Relaxed structures: Nb2CuCo

A uniaxial stress strained Nb2CuCo along [110]. Positive strain is tensile. The atoms and the rest of the lattice relaxed, so that the only stress is the imposed one.

Nb2CuCo (P4/mmm), -1% uniaxial strain along [110], spin-polarized, relaxed in PBE (VASP):
{"group": "Cmmm", "cell": {"a": 3.872, "b": 3.942, "c": 7.676}, "sites": [["Co", "2c", 0, 0.5, 0.5], ["Cu", "2b", 0, 0.5, 0], ["Nb", "4k", 0, 0, 0.2643]]}

Nb2CuCo (P4/mmm), -2% uniaxial strain along [110], spin-polarized, relaxed in PBE (VASP):
{"group": "Cmmm", "cell": {"a": 3.833, "b": 3.971, "c": 7.693}, "sites": [["Co", "2c", 0, 0.5, 0.5], ["Cu", "2b", 0, 0.5, 0], ["Nb", "4k", 0, 0, 0.2643]]}

Nb2CuCo (P4/mmm), -3% uniaxial strain along [110], spin-polarized, relaxed in PBE (VASP):
{"group": "Cmmm", "cell": {"a": 3.794, "b": 3.998, "c": 7.713}, "sites": [["Co", "2c", 0, 0.5, 0.5], ["Cu", "2b", 0, 0.5, 0], ["Nb", "4k", 0, 0, 0.2644]]}

Nb2CuCo (P4/mmm), -3% uniaxial strain along [110], other dimensions held, spin-polarized, relaxed in PBE (VASP):
{"group": "Cmmm", "cell": {"a": 3.794, "b": 3.911, "c": 7.664}, "sites": [["Co", "2c", 0, 0.5, 0.5], ["Cu", "2b", 0, 0.5, 0], ["Nb", "4k", 0, 0, 0.2638]]}
